Relaxed structures: YTaO4

The amount of Na in YTaO4 was varied, by putting it in place of one Ta atom in cells of 48 and 24 atoms. In each cell the atoms and the lattice relaxed.

Na substituting for Ta in YTaO4 (P2/c), 12.5% Na, spin-polarized, relaxed in HSE06:
{"group": "C2", "cell": {"a": 14.045, "b": 10.855, "c": 10.364, "beta": 130.87}, "sites": [["Na", "2a", 0, 0.7173, 0], ["O", "4c", 0.072, 0.3349, 0.4455], ["O", "4c", 0.0731, 0.3319, 0.9503], ["O", "4c", 0.0756, 0.8279, 0.4482], ["O", "4c", 0.0845, 0.8467, 0.9413], ["O", "4c", 0.119, 0.1579, 0.7377], ["O", "4c", 0.1222, 0.6543, 0.7364], ["O", "4c", 0.1226, 0.0983, 0.5145], ["O", "4c", 0.1243, 0.0906, 0.0129], ["O", "4c", 0.1246, 0.5887, 0.5151], ["O", "4c", 0.1258, 0.1603, 0.2403], ["O", "4c", 0.1321, 0.6336, 0.2635], ["O", "4c", 0.1451, 0.5949, 0.0157], ["O", "4c", 0.1713, 0.9111, 0.7842], ["O", "4c", 0.173, 0.9158, 0.2987], ["O", "4c", 0.1746, 0.4315, 0.3012], ["O", "4c", 0.1832, 0.4145, 0.8063], ["Ta", "2a", 0, 0.22, 0], ["Ta", "2b", 0, 0.2246, 0.5], ["Ta", "2b", 0, 0.7202, 0.5], ["Ta", "4c", 0.2461, 0.0364, 0.7572], ["Ta", "4c", 0.249, 0.0264, 0.2516], ["Y", "4c", 0.002, 0.9945, 0.2589], ["Y", "4c", 0.0076, 0.494, 0.7563], ["Y", "4c", 0.2479, 0.2593, 0.4992], ["Y", "4c", 0.2491, 0.2555, 0.0047]]}

Na substituting for Ta in YTaO4 (P2/c), 12.5% Na, spin-polarized, relaxed in PBEsol:
{"group": "C2", "cell": {"a": 13.921, "b": 10.846, "c": 10.25, "beta": 130.85}, "sites": [["Na", "2a", 0, 0.7346, 0], ["O", "4c", 0.0729, 0.8312, 0.4465], ["O", "4c", 0.0735, 0.335, 0.9488], ["O", "4c", 0.0758, 0.3383, 0.4515], ["O", "4c", 0.1033, 0.8612, 0.9676], ["O", "4c", 0.1176, 0.1553, 0.7342], ["O", "4c", 0.1181, 0.6494, 0.7342], ["O", "4c", 0.119, 0.1533, 0.2361], ["O", "4c", 0.1266, 0.0981, 0.5109], ["O", "4c", 0.1278, 0.6389, 0.2537], ["O", "4c", 0.1308, 0.0985, 0.0153], ["O", "4c", 0.1334, 0.5929, 0.518], ["O", "4c", 0.144, 0.5938, 0.0183], ["O", "4c", 0.1676, 0.9127, 0.2939], ["O", "4c", 0.1745, 0.9107, 0.7893], ["O", "4c", 0.1764, 0.4102, 0.2994], ["O", "4c", 0.1799, 0.4124, 0.8043], ["Ta", "2a", 0, 0.2231, 0], ["Ta", "2b", 0, 0.226, 0.5], ["Ta", "2b", 0, 0.7204, 0.5], ["Ta", "4c", 0.2453, 0.0242, 0.2484], ["Ta", "4c", 0.2482, 0.5323, 0.2521], ["Y", "4c", 0.001, 0.4945, 0.2451], ["Y", "4c", 0.004, 0.9955, 0.7481], ["Y", "4c", 0.2483, 0.2537, 0.0027], ["Y", "4c", 0.2497, 0.756, 0.4986]]}

Na substituting for Ta in YTaO4 (P2/c), 12.5% Na, spin-polarized, relaxed in r2SCAN:
{"group": "C2", "cell": {"a": 14.057, "b": 10.836, "c": 10.366, "beta": 130.87}, "sites": [["Na", "2a", 0, 0.7202, 0], ["O", "4c", 0.0727, 0.3364, 0.4469], ["O", "4c", 0.0738, 0.3333, 0.9513], ["O", "4c", 0.0754, 0.8295, 0.4482], ["O", "4c", 0.0874, 0.8497, 0.9461], ["O", "4c", 0.1181, 0.1573, 0.737], ["O", "4c", 0.12, 0.6528, 0.7346], ["O", "4c", 0.1229, 0.1585, 0.2387], ["O", "4c", 0.1245, 0.0988, 0.515], ["O", "4c", 0.1268, 0.0919, 0.0144], ["O", "4c", 0.1283, 0.5903, 0.5165], ["O", "4c", 0.1305, 0.6349, 0.2612], ["O", "4c", 0.1448, 0.5955, 0.0158], ["O", "4c", 0.1717, 0.9135, 0.2967], ["O", "4c", 0.1718, 0.9101, 0.7839], ["O", "4c", 0.175, 0.4274, 0.3009], ["O", "4c", 0.1821, 0.4132, 0.8051], ["Ta", "2a", 0, 0.2211, 0], ["Ta", "2b", 0, 0.2253, 0.5], ["Ta", "2b", 0, 0.7214, 0.5], ["Ta", "4c", 0.2471, 0.0357, 0.7568], ["Ta", "4c", 0.2485, 0.0249, 0.2512], ["Y", "4c", 0.0011, 0.995, 0.2574], ["Y", "4c", 0.0066, 0.4944, 0.7561], ["Y", "4c", 0.2484, 0.2577, 0.4995], ["Y", "4c", 0.2498, 0.2551, 0.0052]]}

Na substituting for Ta in YTaO4 (P2/c), 12.5% Na, spin-polarized, relaxed in r2SCAN+D3(BJ)-ATM:
{"group": "C2", "cell": {"a": 14.036, "b": 10.797, "c": 10.35, "beta": 130.88}, "sites": [["Na", "2a", 0, 0.7202, 0], ["O", "4c", 0.0731, 0.3371, 0.4474], ["O", "4c", 0.0742, 0.3341, 0.9519], ["O", "4c", 0.0756, 0.8303, 0.4485], ["O", "4c", 0.0877, 0.8502, 0.9471], ["O", "4c", 0.1177, 0.1571, 0.7369], ["O", "4c", 0.1194, 0.6524, 0.7342], ["O", "4c", 0.1223, 0.1581, 0.2385], ["O", "4c", 0.1249, 0.0991, 0.5152], ["O", "4c", 0.1274, 0.0922, 0.0148], ["O", "4c", 0.1291, 0.591, 0.5167], ["O", "4c", 0.1301, 0.6348, 0.2605], ["O", "4c", 0.145, 0.5956, 0.0156], ["O", "4c", 0.1712, 0.9126, 0.296], ["O", "4c", 0.1714, 0.9094, 0.7834], ["O", "4c", 0.1749, 0.4267, 0.3007], ["O", "4c", 0.1818, 0.4125, 0.8046], ["Ta", "2a", 0, 0.2214, 0], ["Ta", "2b", 0, 0.2257, 0.5], ["Ta", "2b", 0, 0.722, 0.5], ["Ta", "4c", 0.2471, 0.0355, 0.7569], ["Ta", "4c", 0.2485, 0.0245, 0.2513], ["Y", "4c", 0.0011, 0.9952, 0.2572], ["Y", "4c", 0.0065, 0.4946, 0.756], ["Y", "4c", 0.2485, 0.2575, 0.4996], ["Y", "4c", 0.2499, 0.255, 0.0054]]}

Na substituting for Ta in YTaO4 (P2/c), 25% Na, spin-polarized, relaxed in HSE06:
24
Lattice="4.4771 0 5.4372 -5.0406 5.5643 -0.0251 -5.0406 -5.5643 -0.0251" pbc="T T T"
O -3.696 2.952 0.122
O -6.51 -3.126 0.155
O -8.955 0.492 0.396
O -3.73 0.377 0.676
Ta -2.643 -3.897 1.191
Y -5.181 -1.353 1.328
Y -0.141 -1.166 1.353
Ta -2.679 1.668 1.49
O -6.633 0.377 1.98
O -1.408 0.492 2.26
O -3.853 -3.126 2.501
O -1.626 -2.613 2.559
O -4.013 2.426 2.732
O -1.607 3.106 2.801
O -4.333 -0.254 3.105
O 0.943 -0.499 3.263
Y -0.602 -4.229 4.034
Na -2.943 -1.562 4.047
Ta -2.943 3.822 4.047
Y -0.243 1.335 4.084
O 3.252 -0.499 4.88
O -1.553 -0.254 4.988
O 0.762 -2.459 5.317
O -1.873 2.426 5.361

Na substituting for Ta in YTaO4 (P2/c), 25% Na, spin-polarized, relaxed in PBEsol:
24
Lattice="4.5247 0 5.4167 -5.0034 5.4754 -0.1 -5.0034 -5.4754 -0.1" pbc="T T T"
O -6.249 0.058 -0.12
O -6.234 2.59 -0.09
O -3.583 2.783 0.037
O -6.4 -3.165 0.139
O -8.871 0.422 0.2
O -3.62 0.187 0.385
Ta -7.484 1.525 0.96
Y -5.123 -1.45 1.229
Y -0.12 -1.218 1.329
Ta -2.762 1.525 1.499
O -6.626 0.187 2.073
O -3.846 -3.165 2.32
O -1.375 0.422 2.258
O -1.66 -2.692 2.521
O -4.012 2.59 2.549
O -3.997 0.058 2.578
O -1.573 2.967 2.773
O 0.941 -0.41 3.242
Y -0.486 -4.14 3.941
Na -2.861 -1.349 3.938
Ta -2.861 3.863 3.938
Y -0.232 1.335 4.034
O 3.344 -0.41 4.833
O 0.855 -2.509 5.202

Na substituting for Ta in YTaO4 (P2/c), 25% Na, spin-polarized, relaxed in r2SCAN:
24
Lattice="4.489 0 5.4275 -5.0504 5.5466 -0.028 -5.0504 -5.5466 -0.028" pbc="T T T"
O -3.706 2.927 0.097
O -6.497 -3.125 0.164
O -8.961 0.475 0.393
O -3.741 0.35 0.658
Ta -2.636 -3.892 1.195
Y -5.191 -1.363 1.322
Y -0.14 -1.203 1.35
Ta -2.695 1.654 1.477
O -6.641 0.35 1.986
O -1.421 0.475 2.251
O -3.884 -3.125 2.48
O -1.625 -2.619 2.574
O -4.035 2.456 2.685
O -1.613 3.083 2.811
O -4.288 -0.219 3.057
O 0.947 -0.472 3.256
Y -0.578 -4.213 4.021
Na -2.946 -1.559 4.036
Ta -2.946 3.837 4.036
Y -0.264 1.334 4.078
O 3.262 -0.472 4.872
O -1.604 -0.219 5.014
O 0.771 -2.464 5.288
O -1.857 2.456 5.386

Na substituting for Ta in YTaO4 (P2/c), 25% Na, spin-polarized, relaxed in r2SCAN+D3(BJ)-ATM:
24
Lattice="4.4805 0 5.4122 -5.0421 5.5285 -0.0268 -5.0421 -5.5285 -0.0268" pbc="T T T"
O -6.332 2.457 -0.032
O -3.694 2.916 0.093
O -6.486 -3.115 0.166
O -8.945 0.465 0.39
O -3.735 0.34 0.65
Ta -2.63 -3.884 1.191
Y -5.183 -1.364 1.319
Y -0.14 -1.207 1.346
Ta -2.693 1.644 1.474
O -6.63 0.34 1.989
O -1.42 0.465 2.249
O -3.879 -3.115 2.473
O -1.629 -2.612 2.573
O -4.033 2.457 2.671
O -1.609 3.066 2.809
O -4.269 -0.204 3.038
O 0.946 -0.463 3.244
Y -0.576 -4.199 4.011
Na -2.942 -1.546 4.026
Ta -2.942 3.828 4.026
Y -0.267 1.33 4.067
O 3.253 -0.463 4.861
O -1.616 -0.204 5.013
O 0.766 -2.462 5.269
